Relaxed structures: Cu2ZnSnSe4

In Cu2ZnSnSe4, one Sn atom in 4 was replaced by Na, Hf or Ir. All runs used one cell of 32 atoms, in which the atoms and the lattice relaxed.

Na substituting for Sn in Cu2ZnSnSe4 (I-4), 1 in 4, relaxed in r2SCAN:
{"group": "I-4", "cell": {"a": 8.051, "c": 22.88}, "sites": [["Cu", "4e", 0, 0, 0.2446], ["Cu", "4f", 0, 0.5, 0.0038], ["Cu", "8g", 0.2451, 0.2511, 0.3741], ["Na", "2a", 0, 0, 0], ["Se", "8g", 0.0022, 0.7371, 0.5649], ["Se", "8g", 0.0023, 0.2405, 0.8174], ["Se", "8g", 0.0056, 0.2292, 0.3111], ["Se", "8g", 0.0075, 0.7252, 0.0695], ["Sn", "2b", 0, 0, 0.5], ["Sn", "2c", 0, 0.5, 0.25], ["Sn", "2d", 0, 0.5, 0.75], ["Zn", "8g", 0.2396, 0.7429, 0.3761]]}

Na substituting for Sn in Cu2ZnSnSe4 (I-4), 1 in 4, relaxed in PBEsol:
{"group": "I-4", "cell": {"a": 8.0, "c": 22.687}, "sites": [["Cu", "4e", 0, 0, 0.2446], ["Cu", "4f", 0, 0.5, 0.0025], ["Cu", "8g", 0.2448, 0.2493, 0.3742], ["Na", "2a", 0, 0, 0], ["Se", "8g", 0.003, 0.7342, 0.5653], ["Se", "8g", 0.0035, 0.2378, 0.818], ["Se", "8g", 0.0066, 0.2265, 0.3116], ["Se", "8g", 0.0087, 0.7228, 0.0695], ["Sn", "2b", 0, 0, 0.5], ["Sn", "2c", 0, 0.5, 0.25], ["Sn", "2d", 0, 0.5, 0.75], ["Zn", "8g", 0.2399, 0.743, 0.376]]}

Hf substituting for Sn in Cu2ZnSnSe4 (I-4), 1 in 4, relaxed in r2SCAN:
{"group": "I-4", "cell": {"a": 8.058, "c": 22.734}, "sites": [["Cu", "4e", 0, 0, 0.25], ["Cu", "4f", 0, 0.5, 0.5009], ["Cu", "8g", 0.2478, 0.2483, 0.8758], ["Hf", "2a", 0, 0, 0], ["Se", "8g", 0.0001, 0.2584, 0.0636], ["Se", "8g", 0.0026, 0.237, 0.815], ["Se", "8g", 0.0043, 0.7376, 0.5651], ["Se", "8g", 0.0066, 0.2373, 0.315], ["Sn", "2b", 0, 0, 0.5], ["Sn", "2c", 0, 0.5, 0.25], ["Sn", "2d", 0, 0.5, 0.75], ["Zn", "8g", 0.2473, 0.7512, 0.3744]]}

Hf substituting for Sn in Cu2ZnSnSe4 (I-4), 1 in 4, relaxed in PBEsol:
{"group": "I-4", "cell": {"a": 8.001, "c": 22.568}, "sites": [["Cu", "4e", 0, 0, 0.2502], ["Cu", "4f", 0, 0.5, 0.5008], ["Cu", "8g", 0.2472, 0.2474, 0.8761], ["Hf", "2a", 0, 0, 0], ["Se", "8g", 0.0005, 0.7396, 0.0636], ["Se", "8g", 0.0036, 0.234, 0.8153], ["Se", "8g", 0.0056, 0.7349, 0.5655], ["Se", "8g", 0.0084, 0.2348, 0.3156], ["Sn", "2b", 0, 0, 0.5], ["Sn", "2c", 0, 0.5, 0.25], ["Sn", "2d", 0, 0.5, 0.75], ["Zn", "8g", 0.2472, 0.7515, 0.3743]]}

Ir substituting for Sn in Cu2ZnSnSe4 (I-4), 1 in 4, relaxed in r2SCAN:
{"group": "I-4", "cell": {"a": 8.024, "c": 22.491}, "sites": [["Cu", "4e", 0, 0, 0.2524], ["Cu", "4f", 0, 0.5, 0.0027], ["Cu", "8g", 0.2427, 0.7513, 0.1227], ["Ir", "2a", 0, 0, 0], ["Se", "8g", 0.004, 0.7354, 0.5648], ["Se", "8g", 0.0041, 0.2337, 0.815], ["Se", "8g", 0.0042, 0.2393, 0.3175], ["Se", "8g", 0.0053, 0.7514, 0.0591], ["Sn", "2b", 0, 0, 0.5], ["Sn", "2c", 0, 0.5, 0.25], ["Sn", "2d", 0, 0.5, 0.75], ["Zn", "8g", 0.2428, 0.2477, 0.1224]]}

Ir substituting for Sn in Cu2ZnSnSe4 (I-4), 1 in 4, relaxed in PBEsol:
{"group": "I-4", "cell": {"a": 7.968, "c": 22.351}, "sites": [["Cu", "4e", 0, 0, 0.2527], ["Cu", "4f", 0, 0.5, 0.0031], ["Cu", "8g", 0.2446, 0.7517, 0.1229], ["Ir", "2a", 0, 0, 0], ["Se", "8g", 0.0047, 0.7317, 0.5649], ["Se", "8g", 0.0051, 0.2365, 0.3182], ["Se", "8g", 0.0054, 0.2304, 0.8152], ["Se", "8g", 0.0068, 0.7516, 0.0594], ["Sn", "2b", 0, 0, 0.5], ["Sn", "2c", 0, 0.5, 0.25], ["Sn", "2d", 0, 0.5, 0.75], ["Zn", "8g", 0.243, 0.2473, 0.1225]]}
